Relaxed structures: GeSb2Se2Te2

In GeSb2Se2Te2, every Sb atom was replaced by Sc or Bi. Each began in the structure of GeSb2Se2Te2, and the atoms and the lattice relaxed within its symmetry.

GeSb2Se2Te2 (Pmm2), unstable to distortion according to a learned potential, relaxed in optB88-vdW (VASP):
{"group": "Pmm2", "cell": {"a": 5.897, "b": 6.015, "c": 12.145}, "sites": [["Ge", "1a", 0, 0, 0.968], ["Ge", "1d", 0.5, 0.5, 0.4854], ["Sb", "1a", 0, 0, 0.488], ["Sb", "1b", 0, 0.5, 0.2478], ["Sb", "1c", 0.5, 0, 0.7493], ["Sb", "1d", 0.5, 0.5, 0.9829], ["Se", "1a", 0, 0, 0.7645], ["Se", "1b", 0, 0.5, 0.0142], ["Se", "1b", 0, 0.5, 0.4929], ["Se", "1c", 0.5, 0, 0.5202], ["Te", "1a", 0, 0, 0.2583], ["Te", "1c", 0.5, 0, 0.015], ["Te", "1d", 0.5, 0.5, 0.2632], ["Te", "1d", 0.5, 0.5, 0.7503]]}

GeBi2Se2Te2 (Pmm2), unstable to distortion according to a learned potential, relaxed in optB88-vdW (VASP):
{"group": "Pmm2", "cell": {"a": 5.999, "b": 6.13, "c": 12.38}, "sites": [["Bi", "1a", 0, 0, 0.492], ["Bi", "1b", 0, 0.5, 0.2442], ["Bi", "1c", 0.5, 0, 0.7518], ["Bi", "1d", 0.5, 0.5, 0.9805], ["Ge", "1a", 0, 0, 0.9696], ["Ge", "1d", 0.5, 0.5, 0.4842], ["Se", "1a", 0, 0, 0.7692], ["Se", "1b", 0, 0.5, 0.009], ["Se", "1b", 0, 0.5, 0.4902], ["Se", "1c", 0.5, 0, 0.5196], ["Te", "1a", 0, 0, 0.2598], ["Te", "1c", 0.5, 0, 0.0177], ["Te", "1d", 0.5, 0.5, 0.2665], ["Te", "1d", 0.5, 0.5, 0.7455]]}
